Ta5Rh4Pd (P4/mmm)

The starting structure is a calculated one from the Alexandria database (agm006120653).

How was it computed?
r2SCAN: meta-GGA DFT (our DFT code), gave the structure
HSE06: hybrid DFT (our DFT code), at the r2SCAN geometry
PBEsol: plane-wave DFT (our DFT code), relaxed for itself
PET-OMat-S: machine-learned potential, relaxed for itself

Computing times, on virtual CPUs of a shared AMD EPYC server
Method | k-points | One run
r2SCAN (our DFT code) | 12×12×2 | 77 s on 1 CPU
r2SCAN (VASP) | 12×12×2 | not given
PBEsol (our DFT code) | 12×12×2 | 62 s on 1 CPU
r2SCAN+SOC (our DFT code) | 12×12×2 | 90 s on 2 CPUs
HSE06 (our DFT code) | 11×11×2 | 36 s on 8 CPUs
PET-OMat-S | n/a | under 1 s on 1 CPU
One run is the wall time to compute the 10-atom cell from scratch, at fixed geometry with those k-points, plus any analysis of its bands, orbitals and charges, which differs between methods.

HSE06 tends to make a metal's bands too wide and its moments too large, so a GGA is often nearer to measurement. The density of states is a broadened average over interpolated bands, and can be 20% or more from the value at the Fermi level itself.

Where are the atoms?
The crystal is tetragonal, P4/mmm (No. 123), with a = 2.842 Å, c = 19.445 Å. Its sites are Rh 2h (1/2, 1/2, 0.0984), 2h (1/2, 1/2, 0.2972); Pd 1d (1/2, 1/2, 1/2); Ta 1a (0, 0, 0), 2g (0, 0, 0.1975), 2g (0, 0, 0.3950).

What does the calculation predict?
Property | r2SCAN | HSE06 | PBEsol | PET-OMat-S
Formation energy (eV/atom) | −0.455 | n/a | −0.450 | −0.435
Volume per atom (Å³) | 15.71 | n/a | 15.46 | 16.03
Bulk modulus (GPa) | n/a | n/a | 252 | 219
Density of states at E_F (states/eV per atom) | 0.73 | 0.62 | 0.74 | n/a
Highest phonon at Γ (cm⁻¹) | n/a | n/a | 200 | 183

It has no band gap in r2SCAN, and the states at the Fermi level are mainly Ta d and Rh d. It has none in HSE06 either.

What is known of its stability?
At 0 K, PBEsol finds no imaginary vibration at the zone centre.